Relaxed structures: Sc3HfAl8

One point defect at a time was put into Sc3HfAl8: Hf-on-Al antisite (site 2 of 4); Al vacancy (site 4 of 4); Hf-on-Sc antisite (next to 12 Al and 4 Sc). The perfect cell has 36 atoms. Its lattice was held, and the atoms relaxed.

Sc3HfAl8 (Cm), relaxed in r2SCAN:
{"group": "Cm", "cell": {"a": 9.207, "b": 5.316, "c": 9.213, "beta": 109.46}, "sites": [["Al", "2a", 0.1873, 0.5, 0.0619], ["Al", "2a", 0.1873, 0, 0.562], ["Al", "2a", 0.4366, 0.5, 0.3093], ["Al", "2a", 0.4376, 0, 0.8143], ["Al", "4b", 0.1864, 0.2497, 0.3093], ["Al", "4b", 0.1883, 0.2493, 0.8143], ["Hf", "2a", 0.3747, 0, 0.1243], ["Sc", "2a", 0.0002, 0, 0.0002], ["Sc", "2a", 0.3748, 0.5, 0.6246], ["Sc", "2a", 0.4994, 0, 0.498]]}

Sc3HfAl8 (Cm), relaxed in PBEsol:
{"group": "Cm", "cell": {"a": 9.173, "b": 5.296, "c": 9.178, "beta": 109.46}, "sites": [["Al", "2a", 0.0624, 0.5, 0.1859], ["Al", "2a", 0.0633, 0, 0.6905], ["Al", "2a", 0.3127, 0.5, 0.438], ["Al", "2a", 0.3127, 0, 0.9382], ["Al", "4b", 0.3118, 0.2506, 0.1859], ["Al", "4b", 0.3135, 0.2502, 0.6905], ["Hf", "2a", 0.1254, 0.5, 0.8758], ["Sc", "2a", 0.0005, 0.5, 0.5019], ["Sc", "2a", 0.1252, 0, 0.3754], ["Sc", "2a", 0.4998, 0.5, 0.9998]]}

A neutral Hf-on-Al antisite (site 2 of 4) in Sc3HfAl8 (Cm), 36-atom cell, relaxed in r2SCAN:
36
Lattice="0 -9.2074 0 -7.9739 4.6037 0 2.658 -1.5346 -8.6869" pbc="T T T"
Sc -0.001 -6.141 -8.673
Sc -2.656 -1.533 -8.673
Al -2.658 -4.594 -8.15
Al -5.324 -0.005 -8.15
Al 0.007 -0.004 -8.147
Hf -5.32 -3.06 -7.637
Hf -0.01 -3.07 -7.637
Hf -2.658 1.534 -7.563
Al -0.018 -7.664 -6.017
Al -3.991 -5.359 -6.036
Al -1.316 -5.36 -6.015
Al 1.326 -5.391 -6.014
Al -2.642 -3.057 -6.014
Al -3.99 -0.784 -6.015
Al -1.345 -0.756 -6.017
Al 1.323 -0.764 -6.021
Al -5.329 1.532 -6.036
Sc -0.025 -3.084 -4.358
Sc -5.315 -3.04 -4.358
Sc -2.626 1.516 -4.328
Al 0.002 -6.138 -3.807
Al -2.658 -1.537 -3.807
Hf -5.307 3.064 -3.788
Sc -2.638 -4.593 -3.275
Sc -5.315 -0.023 -3.275
Sc -0.014 0.008 -3.291
Al -1.306 -6.921 -1.599
Al -5.312 -4.601 -1.561
Al -0.021 -4.618 -1.606
Al -6.641 -2.277 -1.604
Al -3.985 -2.277 -1.606
Al -1.349 -2.318 -1.604
Al -2.634 -0.012 -1.599
Al -6.645 2.297 -1.561
Al -3.982 2.299 -1.564
Sc 0.001 0 -0.028

A neutral Hf-on-Al antisite (site 2 of 4) in Sc3HfAl8 (Cm), 36-atom cell, relaxed in PBEsol:
36
Lattice="0 -9.1729 0 -7.9439 4.5864 0 2.648 -1.5288 -8.6541" pbc="T T T"
Sc 0.001 -6.117 -8.638
Sc -2.646 -1.528 -8.638
Al -2.648 -4.577 -8.119
Al -5.304 -0.004 -8.119
Al 0.008 -0.004 -8.116
Hf -0.01 -3.059 -7.609
Hf -5.3 -3.049 -7.609
Hf -2.647 1.528 -7.532
Al -0.018 -7.636 -5.992
Al 1.321 -5.37 -5.989
Al -3.977 -5.34 -6.014
Al -1.312 -5.339 -5.989
Al -2.633 -3.046 -5.989
Al -3.976 -0.781 -5.989
Al -1.34 -0.753 -5.992
Al 1.32 -0.762 -5.999
Al -5.308 1.528 -6.014
Sc -0.02 -3.07 -4.339
Sc -5.295 -3.034 -4.339
Sc -2.621 1.513 -4.31
Al 0.002 -6.114 -3.793
Al -2.648 -1.531 -3.793
Hf -5.288 3.053 -3.774
Sc -2.634 -4.579 -3.262
Sc -5.295 -0.016 -3.262
Sc -0.008 0.004 -3.281
Al -1.302 -6.895 -1.597
Al -5.292 -4.585 -1.557
Al -0.02 -4.6 -1.602
Al -6.616 -2.27 -1.601
Al -3.97 -2.269 -1.602
Al -1.342 -2.309 -1.601
Al -2.624 -0.011 -1.597
Al -6.619 2.289 -1.557
Al -3.969 2.292 -1.557
Sc 0 0 -0.031

A neutral Al vacancy (site 4 of 4) in Sc3HfAl8 (Cm), 36-atom cell, relaxed in r2SCAN:
35
Lattice="0 -9.2074 0 -7.9739 4.6037 0 2.658 -1.5346 -8.6869" pbc="T T T"
Sc 0.013 -6.133 -8.682
Sc -5.314 3.055 -8.682
Al -2.655 -4.598 -8.145
Al -5.183 -0.076 -8.065
Al -0.004 -0.006 -8.145
Hf -2.622 -7.619 -7.644
Hf -5.345 -3.128 -7.644
Hf -0.01 -3.063 -7.613
Al -0.008 -7.669 -6.004
Al -3.994 -5.366 -6.004
Al 1.432 -5.414 -5.978
Al -1.302 -5.314 -5.999
Al -2.774 -2.977 -6.034
Al 1.293 -0.82 -5.999
Al -1.466 -0.713 -6.034
Al -5.227 1.467 -5.978
Sc 0.007 -3.073 -4.358
Sc -2.632 -7.616 -4.341
Sc -5.352 -3.12 -4.341
Al 0.002 -6.135 -3.81
Al -2.704 -1.508 -3.843
Al -5.317 3.066 -3.81
Sc -2.661 -4.584 -3.263
Sc -0.019 -0.008 -3.263
Sc -5.335 0.011 -3.228
Al -3.988 -6.901 -1.618
Al -1.324 -6.904 -1.614
Al -5.315 -4.608 -1.614
Al 0.003 -4.608 -1.61
Al -6.649 -2.303 -1.618
Al -3.982 -2.296 -1.615
Al -1.329 -2.302 -1.584
Al -2.661 -0.008 -1.615
Al -6.64 2.301 -1.61
Sc -5.298 -0.01 -0.032

A neutral Al vacancy (site 4 of 4) in Sc3HfAl8 (Cm), 36-atom cell, relaxed in PBEsol:
35
Lattice="0 -9.1729 0 -7.9439 4.5864 0 2.648 -1.5288 -8.6541" pbc="T T T"
Sc 0.017 -6.108 -8.647
Sc -5.294 3.04 -8.647
Al -2.644 -4.578 -8.114
Al -0.005 -0.007 -8.114
Al -5.138 -0.091 -8.024
Hf -2.609 -7.584 -7.617
Hf -5.328 -3.122 -7.617
Hf -0.011 -3.051 -7.583
Al -0.009 -7.64 -5.98
Al -3.98 -5.345 -5.98
Al -1.291 -5.28 -5.974
Al -2.789 -2.951 -6.019
Al 1.279 -0.828 -5.974
Al -1.487 -0.696 -6.019
Al 1.448 -5.405 -5.946
Al -5.187 1.449 -5.946
Sc -2.62 -7.582 -4.323
Sc -5.335 -3.113 -4.323
Sc 0.007 -3.062 -4.342
Al 0.002 -6.11 -3.796
Al -2.709 -1.493 -3.835
Al -5.299 3.053 -3.796
Sc -2.65 -4.563 -3.25
Sc -0.021 -0.01 -3.25
Sc -5.316 0.011 -3.214
Al -3.972 -6.875 -1.614
Al -1.32 -6.879 -1.61
Al -5.294 -4.591 -1.61
Al 0.004 -4.59 -1.603
Al -6.624 -2.296 -1.614
Al -3.966 -2.288 -1.612
Al -1.323 -2.294 -1.575
Al -2.649 -0.008 -1.612
Al -6.615 2.292 -1.603
Sc -5.273 -0.013 -0.038

A neutral Hf-on-Sc antisite (next to 12 Al and 4 Sc) in Sc3HfAl8 (Cm), 36-atom cell, relaxed in r2SCAN:
36
Lattice="0 -9.2074 0 -7.9739 4.6037 0 2.658 -1.5346 -8.6869" pbc="T T T"
Sc 0.001 -6.138 -8.685
Sc 2.658 -1.536 -8.685
Al -2.658 -4.604 -8.151
Al 0.001 0 -8.151
Al -5.317 0.001 -8.144
Hf -2.655 -7.669 -7.607
Hf -5.318 -3.074 -7.607
Hf -0.003 -3.068 -7.607
Al 0.002 -7.67 -5.998
Al -3.989 -5.374 -5.998
Al -1.324 -5.369 -5.998
Al 1.334 -5.369 -5.982
Al -2.66 -3.066 -5.999
Al -3.991 -0.765 -5.983
Al -1.333 -0.767 -5.999
Al 1.329 -0.772 -5.998
Al -5.315 1.529 -5.982
Sc -5.317 -3.066 -4.357
Sc 0.005 -3.072 -4.354
Sc -2.661 1.534 -4.357
Al 0.016 -6.129 -3.804
Al -2.674 -1.525 -3.806
Al -5.316 3.05 -3.804
Sc -2.658 -4.603 -3.262
Hf -5.316 0 -3.26
Sc 0 0 -3.262
Al -1.322 -6.901 -1.618
Al -5.316 -4.612 -1.618
Al 0.014 -4.605 -1.62
Al -6.639 -2.29 -1.623
Al -3.994 -2.289 -1.622
Al -1.336 -2.298 -1.615
Al -2.672 -0.001 -1.622
Al -6.637 2.29 -1.62
Al -3.994 2.291 -1.623
Sc -5.316 0 -0.008

A neutral Hf-on-Sc antisite (next to 12 Al and 4 Sc) in Sc3HfAl8 (Cm), 36-atom cell, relaxed in PBEsol:
36
Lattice="0 -9.1729 0 -7.9439 4.5864 0 2.648 -1.5288 -8.6541" pbc="T T T"
Sc 0.001 -6.115 -8.652
Sc 2.648 -1.53 -8.652
Al 0.001 -9.172 -8.12
Al -2.648 -4.587 -8.12
Al -5.297 0.001 -8.114
Hf -2.645 -7.641 -7.579
Hf -5.297 -3.062 -7.579
Hf -0.002 -3.056 -7.579
Al 0.001 -7.641 -5.974
Al -3.974 -5.353 -5.974
Al -1.32 -5.349 -5.974
Al 1.329 -5.349 -5.959
Al -2.65 -3.054 -5.975
Al -3.976 -0.762 -5.96
Al -1.328 -0.764 -5.975
Al 1.324 -0.769 -5.974
Al -5.295 1.524 -5.959
Sc -5.297 -3.054 -4.34
Sc 0.006 -3.061 -4.337
Sc -2.652 1.528 -4.34
Al 0.015 -6.106 -3.79
Al -2.663 -1.52 -3.791
Al -5.296 3.04 -3.79
Sc -2.648 -4.586 -3.25
Sc 0 0 -3.25
Hf -5.296 0 -3.248
Al -1.317 -6.876 -1.613
Al -5.296 -4.594 -1.613
Al 0.014 -4.587 -1.615
Al -6.614 -2.282 -1.618
Al -3.978 -2.281 -1.617
Al -1.331 -2.289 -1.611
Al -2.662 -0.001 -1.617
Al -6.612 2.282 -1.615
Al -3.979 2.283 -1.618
Sc -5.296 0 -0.009
